Relaxed structures: Ta2MoAlN2

One point defect at a time was put into Ta2MoAlN2: N vacancy (next to 1 Mo and 5 Ta); Mo vacancy; Al-on-Ta antisite (site 2 of 2). The perfect cell has 24 atoms. Its lattice was held, and the atoms relaxed.

Ta2MoAlN2 (P21/m), relaxed in r2SCAN:
{"group": "P2_1/m", "cell": {"a": 5.952, "b": 3.102, "c": 7.955, "beta": 90.87}, "sites": [["Al", "2e", 0.369, 0.75, 0.0941], ["Mo", "2e", 0.1262, 0.25, 0.8951], ["N", "2e", 0.127, 0.25, 0.62], ["N", "2e", 0.3691, 0.75, 0.3877], ["Ta", "2e", 0.1208, 0.25, 0.3309], ["Ta", "2e", 0.382, 0.75, 0.6649]]}

Ta2MoAlN2 (P21/m), relaxed in PBEsol:
{"group": "P2_1/m", "cell": {"a": 5.944, "b": 3.101, "c": 7.86, "beta": 90.87}, "sites": [["Al", "2e", 0.3692, 0.75, 0.0958], ["Mo", "2e", 0.1275, 0.25, 0.8952], ["N", "2e", 0.1279, 0.25, 0.6208], ["N", "2e", 0.3681, 0.75, 0.3846], ["Ta", "2e", 0.1197, 0.25, 0.333], ["Ta", "2e", 0.3819, 0.75, 0.6625]]}

Ta2MoAlN2 (P21/m), relaxed in r2SCAN+SOC:
{"group": "P2_1/m", "cell": {"a": 5.947, "b": 3.099, "c": 7.967, "beta": 90.82}, "sites": [["Al", "2e", 0.3691, 0.75, 0.094], ["Mo", "2e", 0.1262, 0.25, 0.8951], ["N", "2e", 0.1267, 0.25, 0.6199], ["N", "2e", 0.3693, 0.75, 0.3885], ["Ta", "2e", 0.1212, 0.25, 0.3307], ["Ta", "2e", 0.3818, 0.75, 0.665]]}

A neutral N vacancy (next to 1 Mo and 5 Ta) in Ta2MoAlN2 (P21/m), 24-atom cell, relaxed in r2SCAN:
23
Lattice="0 -6.2039 0 5.9518 -3.1019 -0.0468 -0.0583 3.1019 7.9553" pbc="T T T"
Mo 5.217 -8.53 0.767
Al 2.216 -5.428 0.76
Mo 5.161 -5.428 0.76
Al 2.205 -2.326 0.791
Ta 3.705 -6.954 2.681
Ta 0.673 -3.877 2.659
Ta 3.705 -3.903 2.681
Ta 0.673 -0.775 2.659
N 2.139 -2.326 3.035
N 5.172 -2.326 2.991
N 2.196 -5.428 3.051
N 0.709 -3.872 4.919
N 3.706 -3.849 4.864
N 0.709 -0.781 4.919
N 3.706 -0.804 4.864
Ta 5.152 -5.428 5.162
Ta 2.231 -2.326 5.25
Ta 2.226 0.775 5.231
Ta 5.206 -2.326 5.313
Mo 0.741 -0.775 7.112
Mo 0.741 2.326 7.112
Al 3.682 -3.906 7.174
Al 3.682 -0.747 7.174

A neutral N vacancy (next to 1 Mo and 5 Ta) in Ta2MoAlN2 (P21/m), 24-atom cell, relaxed in PBEsol:
23
Lattice="0 -6.2018 0 5.9437 -3.1009 -0.0465 -0.0585 3.1009 7.8595" pbc="T T T"
Mo 5.199 -8.528 0.762
Al 2.218 -5.427 0.754
Mo 5.143 -5.427 0.751
Al 2.207 -2.326 0.783
Ta 0.667 -3.873 2.642
Ta 0.667 -0.778 2.642
Ta 3.694 -6.956 2.664
Ta 3.694 -3.897 2.664
N 2.18 -5.427 2.99
N 2.142 -2.326 2.986
N 5.16 -2.326 2.954
N 3.703 -3.844 4.837
N 3.703 -0.808 4.837
N 0.712 -3.871 4.875
N 0.712 -0.78 4.875
Ta 5.146 -5.427 5.05
Ta 2.221 0.775 5.141
Ta 2.228 -2.326 5.169
Ta 5.209 -2.326 5.238
Mo 0.743 -0.773 7.032
Mo 0.743 2.323 7.032
Al 3.685 -3.906 7.069
Al 3.685 -0.745 7.069

A neutral Mo vacancy in Ta2MoAlN2 (P21/m), 24-atom cell, relaxed in r2SCAN:
23
Lattice="0 -6.2039 0 5.9518 -3.1019 -0.0468 -0.0583 3.1019 7.9553" pbc="T T T"
Al 2.06 -5.614 0.594
Al 2.06 -2.141 0.594
Mo 5.211 -8.537 0.813
Mo 5.211 -5.422 0.813
Ta 3.663 -6.979 2.595
Ta 0.721 -3.877 2.618
Ta 3.644 -3.877 2.618
Ta 0.715 -0.775 2.677
N 5.171 -5.444 3.002
N 5.171 -2.311 3.002
N 2.188 -5.42 3.096
N 2.188 -2.335 3.096
N 3.771 -3.877 4.835
N 3.689 -0.775 4.836
N 0.739 -3.877 4.94
N 0.736 -0.775 4.947
Ta 5.216 -5.478 5.278
Ta 2.23 -2.363 5.322
Ta 5.216 -2.277 5.278
Ta 2.23 0.812 5.322
Al 3.833 -3.877 7.117
Mo 0.711 -0.775 7.109
Al 3.636 -0.775 7.284

A neutral Mo vacancy in Ta2MoAlN2 (P21/m), 24-atom cell, relaxed in PBEsol:
23
Lattice="0 -6.2018 0 5.9437 -3.1009 -0.0465 -0.0585 3.1009 7.8595" pbc="T T T"
Al 2.046 -5.619 0.587
Al 2.046 -2.133 0.587
Mo 5.211 -8.541 0.792
Mo 5.211 -5.413 0.792
Ta 3.65 -6.977 2.572
Ta 0.719 -3.876 2.598
Ta 3.644 -3.876 2.607
Ta 0.714 -0.775 2.669
N 5.159 -5.445 2.95
N 5.159 -2.307 2.95
N 2.185 -5.418 3.05
N 2.185 -2.334 3.05
N 3.77 -3.876 4.809
N 3.682 -0.775 4.788
N 0.743 -3.876 4.89
N 0.738 -0.775 4.898
Ta 5.216 -5.481 5.196
Ta 2.223 -2.366 5.247
Ta 5.216 -2.271 5.196
Ta 2.223 0.816 5.247
Al 3.837 -3.876 7.031
Mo 0.719 -0.775 7.03
Al 3.621 -0.775 7.19

A neutral Al-on-Ta antisite (site 2 of 2) in Ta2MoAlN2 (P21/m), 24-atom cell, relaxed in r2SCAN:
24
Lattice="0 -6.2039 0 5.9518 -3.1019 -0.0468 -0.0583 3.1019 7.9553" pbc="T T T"
Al 2.236 -5.428 0.68
Al 2.212 -2.326 0.732
Mo 5.144 -8.53 0.783
Mo 5.184 -5.428 0.793
Ta 0.705 -3.884 2.639
Ta 0.705 -0.769 2.639
Ta 3.655 -6.97 2.671
Ta 3.655 -3.887 2.671
N 5.179 -5.428 2.986
N 5.155 -2.326 2.998
N 2.187 -5.428 3.117
N 2.181 -2.326 3.086
N 3.68 -3.952 4.93
N 0.747 -3.91 4.919
N 0.747 -0.742 4.919
N 3.68 -0.7 4.93
Al 2.161 0.775 5.069
Ta 5.266 -5.428 5.281
Ta 2.256 -2.326 5.295
Ta 5.194 -2.326 5.322
Al 3.693 -3.917 7.095
Mo 0.702 -0.775 7.127
Al 3.693 -0.736 7.095
Mo 0.702 2.326 7.127

A neutral Al-on-Ta antisite (site 2 of 2) in Ta2MoAlN2 (P21/m), 24-atom cell, relaxed in PBEsol:
24
Lattice="0 -6.2018 0 5.9437 -3.1009 -0.0465 -0.0585 3.1009 7.8595" pbc="T T T"
Al 2.226 -5.427 0.694
Al 2.205 -2.326 0.738
Mo 5.139 -8.528 0.769
Mo 5.177 -5.427 0.778
Ta 0.7 -3.885 2.622
Ta 0.7 -0.766 2.622
Ta 3.653 -6.966 2.653
Ta 3.653 -3.887 2.653
N 5.172 -5.427 2.938
N 2.172 -2.326 3.021
N 5.147 -2.326 2.952
N 2.182 -5.427 3.069
N 0.748 -3.909 4.864
N 3.681 -3.946 4.865
N 0.748 -0.742 4.864
N 3.681 -0.706 4.865
Al 2.157 0.775 5.034
Ta 5.258 -5.427 5.202
Ta 2.249 -2.326 5.205
Ta 5.184 -2.326 5.236
Al 3.687 -3.912 7.013
Mo 0.708 -0.775 7.042
Al 3.687 -0.739 7.013
Mo 0.708 2.326 7.042

A neutral Al-on-Ta antisite (site 2 of 2) in Ta2MoAlN2 (P21/m), 24-atom cell, relaxed in r2SCAN+SOC:
24
Lattice="0 -6.1989 0 5.947 -3.0994 -0.0442 -0.0548 3.0994 7.9663" pbc="T T T"
Al 2.235 -5.424 0.683
Al 2.211 -2.325 0.734
Mo 5.14 -8.523 0.787
Mo 5.181 -5.424 0.798
Ta 0.707 -3.881 2.642
Ta 0.707 -0.768 2.642
Ta 3.654 -6.964 2.675
Ta 3.654 -3.884 2.675
N 5.176 -5.424 2.993
N 5.153 -2.325 3.004
N 2.186 -5.424 3.122
N 2.181 -2.325 3.096
N 0.748 -3.908 4.925
N 3.679 -3.949 4.938
N 0.748 -0.742 4.925
N 3.679 -0.7 4.938
Al 2.162 0.775 5.075
Ta 5.264 -5.424 5.29
Ta 2.256 -2.325 5.305
Ta 5.192 -2.325 5.332
Al 3.692 -3.915 7.105
Mo 0.705 -0.774 7.137
Al 3.692 -0.734 7.105
Mo 0.705 2.324 7.137
